Relaxed structures: Y4Ag

One point defect at a time was put into Y4Ag: Ag vacancy; Y interstitial; Ag interstitial. The perfect cell has 25 atoms. Its lattice was held, and the atoms relaxed.

Y4Ag (I4/m), relaxed in r2SCAN:
{"group": "I4/m", "cell": {"a": 8.94, "c": 3.69}, "sites": [["Ag", "2a", 0, 0, 0], ["Y", "8h", 0.0772, 0.7296, 0.5]]}

Y4Ag (I4/m), relaxed in PBEsol:
{"group": "I4/m", "cell": {"a": 8.765, "c": 3.63}, "sites": [["Ag", "2a", 0, 0, 0], ["Y", "8h", 0.0791, 0.7283, 0.5]]}

A neutral Ag vacancy in Y4Ag (I4/m), 25-atom cell, relaxed in r2SCAN:
{"group": "I4/m", "cell": {"a": 8.94, "c": 18.451}, "sites": [["Ag", "4e", 0, 0, 0.2008], ["Ag", "4e", 0, 0, 0.3979], ["Y", "8h", 0.0728, 0.7296, 0.5], ["Y", "16i", 0.0755, 0.7337, 0.0987], ["Y", "16i", 0.0778, 0.7279, 0.3009]]}

A neutral Ag vacancy in Y4Ag (I4/m), 25-atom cell, relaxed in PBEsol:
{"group": "I4/m", "cell": {"a": 8.765, "c": 18.152}, "sites": [["Ag", "4e", 0, 0, 0.202], ["Ag", "4e", 0, 0, 0.3979], ["Y", "8h", 0.0737, 0.7278, 0.5], ["Y", "16i", 0.0775, 0.7342, 0.0985], ["Y", "16i", 0.0791, 0.7259, 0.3012]]}

A neutral Y interstitial in Y4Ag (I4/m), 25-atom cell, relaxed in r2SCAN:
26
Lattice="0 8.94 0 8.94 0 0 4.47 -4.47 -9.2253" pbc="T T T"
Ag 8.971 -0.114 -7.613
Y 6.737 3.669 -7.468
Y 11.009 5.303 -7.482
Y 3.801 1.395 -6.997
Y 5.11 -1.959 -6.818
Ag 4.266 4.098 -5.884
Y 9.727 2.544 -5.845
Y 8.286 -2.616 -5.67
Y 6.818 0.699 -5.548
Y 11.045 -0.773 -5.406
Y 6.575 3.697 -3.961
Y 2.348 5.169 -3.82
Y 3.816 1.853 -3.698
Ag 8.736 -0.372 -3.483
Y 5.257 7.014 -3.522
Y 9.58 2.511 -2.55
Y 8.271 5.865 -2.37
Y 2.267 -0.801 -1.9
Y 6.539 0.833 -1.885
Ag 4.501 4.356 -1.755
Ag 0.506 1.404 -0.071
Y 3.64 1.899 -0.071
Y 6.979 3.728 -0.071
Y 1.932 5.021 -0.071
Y 5.107 6.904 -0.071
Y 8.387 7.765 -0.071

A neutral Y interstitial in Y4Ag (I4/m), 25-atom cell, relaxed in PBEsol:
26
Lattice="0 8.7654 0 8.7654 0 0 4.3827 -4.3827 -9.0761" pbc="T T T"
Ag 8.801 -0.122 -7.489
Y 10.755 -3.514 -7.383
Y 6.623 3.597 -7.362
Y 3.782 1.322 -6.898
Y 5.027 -1.927 -6.677
Y 9.596 2.509 -5.779
Ag 4.154 4.002 -5.82
Y 8.113 -2.591 -5.567
Y 6.691 0.683 -5.446
Y 10.839 -0.758 -5.299
Y 6.456 3.625 -3.917
Y 2.309 5.066 -3.769
Y 3.73 1.791 -3.649
Ag 8.537 -0.381 -3.395
Y 5.213 6.892 -3.437
Y 9.41 2.455 -2.538
Y 8.165 5.704 -2.317
Y 2.241 -0.785 -1.854
Y 6.372 0.869 -1.832
Ag 4.419 4.261 -1.727
Ag 0.447 1.39 -0.07
Y 3.525 1.878 -0.07
Y 6.868 3.686 -0.07
Y 1.878 4.923 -0.07
Y 4.967 6.798 -0.07
Y 8.168 7.603 -0.07

A neutral Ag interstitial in Y4Ag (I4/m), 25-atom cell, relaxed in r2SCAN:
{"group": "I-4", "cell": {"a": 8.94, "c": 18.451}, "sites": [["Ag", "2b", 0, 0, 0.5], ["Ag", "2c", 0, 0.5, 0.25], ["Ag", "4f", 0, 0.5, 0.0563], ["Ag", "4f", 0, 0.5, 0.6633], ["Y", "8g", 0.0704, 0.2205, 0.3546], ["Y", "8g", 0.0742, 0.2294, 0.1513], ["Y", "8g", 0.0818, 0.225, 0.7528], ["Y", "8g", 0.0857, 0.2204, 0.9501], ["Y", "8g", 0.0883, 0.2706, 0.557]]}

A neutral Ag interstitial in Y4Ag (I4/m), 25-atom cell, relaxed in PBEsol:
{"group": "I-4", "cell": {"a": 8.765, "c": 18.152}, "sites": [["Ag", "2b", 0, 0, 0.5], ["Ag", "2d", 0, 0.5, 0.75], ["Ag", "4e", 0, 0, 0.0853], ["Ag", "4e", 0, 0, 0.307], ["Y", "8g", 0.0724, 0.719, 0.6046], ["Y", "8g", 0.0758, 0.7274, 0.4014], ["Y", "8g", 0.0841, 0.7223, 0.0028], ["Y", "8g", 0.0879, 0.7192, 0.1999], ["Y", "8g", 0.0902, 0.7717, 0.8076]]}
